Magnetic moments of NaVOF3 (C2/m)

The starting structure is that of KVOF3 (C2/m), with K replaced by Na.

VASP relaxed the atoms and the lattice in PBE+U, with PBE PAW potentials (O, F, Na_pv, V_pv), a 520 eV cutoff, Gaussian smearing of 0.05 eV, U = 3.25 eV on V d and 4×4×4 k-points along the computed cell's own vectors. r2SCAN was run once at that geometry, with no U, from the same starting spins. The spins are collinear and spin–orbit coupling is left out, so no moment has an orbital part. An atom's moment is the part within a sphere round it, so the atoms' moments needn't add up to the cell's. In a test, such moments on V to Ni lay typically 0.2 to 0.4 μB from measured ordered moments. In a test, a search of spin orders like the one below ended with antiparallel spins for three in four known antiferromagnets, and with parallel ones for seven in eight ferromagnets.

Computing times, on virtual CPUs of a shared Intel Xeon server
Method | k-points | Work | Runs | Total CPU time
PBE+U (VASP) | 4×4×4 | 1 cell of 24 atoms, relaxed | 5 | 5 h
r2SCAN (VASP) | 4×4×4 | 1 cell of 24 atoms, fixed geometry | 1 | 2.6 h
A total includes any relaxation, mostly from another method's geometry, and further runs for band edges, spin states, other properties or references, whose cells and meshes can differ.

A machine-learned potential finds that the relaxed structure, once disturbed, distorts and gains about 12 meV per atom or more. The PBE+U formation energy is against the pure elements, each relaxed by the same method but with no U on V. It includes the fitted corrections of Wang et al. (2021) that the Materials Project uses: −0.687 eV for each O, −0.462 eV for each F and −1.700 eV for each V. In a test on known compounds, such values lay typically 0.05 eV per atom from measured enthalpies, and over 0.18 in one case of ten. It doesn't show whether the crystal is stable against other compounds.

The crystal is monoclinic (C2/m). Its 24-atom cell in extended XYZ format, in Å:
24
Lattice="6.6935 -3.7448 0.1462 6.6935 3.7448 0.1462 -1.6618 0 6.4849" pbc="T T T"
O 6.477 -1.514 1.955
O 6.477 1.514 1.955
O 5.248 1.514 4.823
O 5.248 -1.514 4.823
F 1.1 0 2.607
F 10.625 0 4.171
F 8.799 0 1.776
F 2.926 0 5.002
F 8.243 -1.524 4.165
F 8.243 1.524 4.165
F 3.482 1.524 2.612
F 3.482 -1.524 2.612
F 8.711 -2.31 0.478
F 8.711 2.31 0.478
F 3.014 2.31 6.3
F 3.014 -2.31 6.3
Na 0.363 0 5.045
Na 11.363 0 1.732
Na 4.675 0 1.211
Na 7.05 0 5.567
V 8.064 1.841 2.193
V 3.661 -1.841 4.584
V 8.064 -1.841 2.193
V 3.661 1.841 4.584

Spin moments in μB, in the same order of atoms:
PBE+U: −0.13 −0.13 −0.13 −0.13 0.00 0.00 0.00 0.00 0.00 0.00 0.00 0.00 0.01 0.01 0.01 0.01 0.00 0.00 0.00 0.00 1.09 1.09 1.09 1.09
r2SCAN: −0.16 −0.16 −0.16 −0.16 0.01 0.01 0.01 0.01 0.01 0.01 0.01 0.01 0.02 0.02 0.02 0.02 0.00 0.00 0.00 0.00 1.08 1.08 1.08 1.08

Net spin moment of the 24-atom cell: PBE+U gives 4.00 μB, r2SCAN gives 4.00 μB
Formation energy: PBE+U gives −2.923 eV/atom
Volume: PBE+U gives 13.62 Å³ per atom

In PBE+U the state given has parallel spins, and a gap at the computed k-points. Its spins started with sizes of 3 μB on V. The crystal was first relaxed from a start with parallel spins, and two other patterns of signs were then tried at that geometry. The first state is the one given. The nearest other had antiparallel spins that cancel, and lay within 1 meV per atom of V of it, above or below. So small a difference leaves the true order open. The relaxation kept the symmetry of the atoms and their starting spins. Any distortions of under 0.02 Å were then averaged out.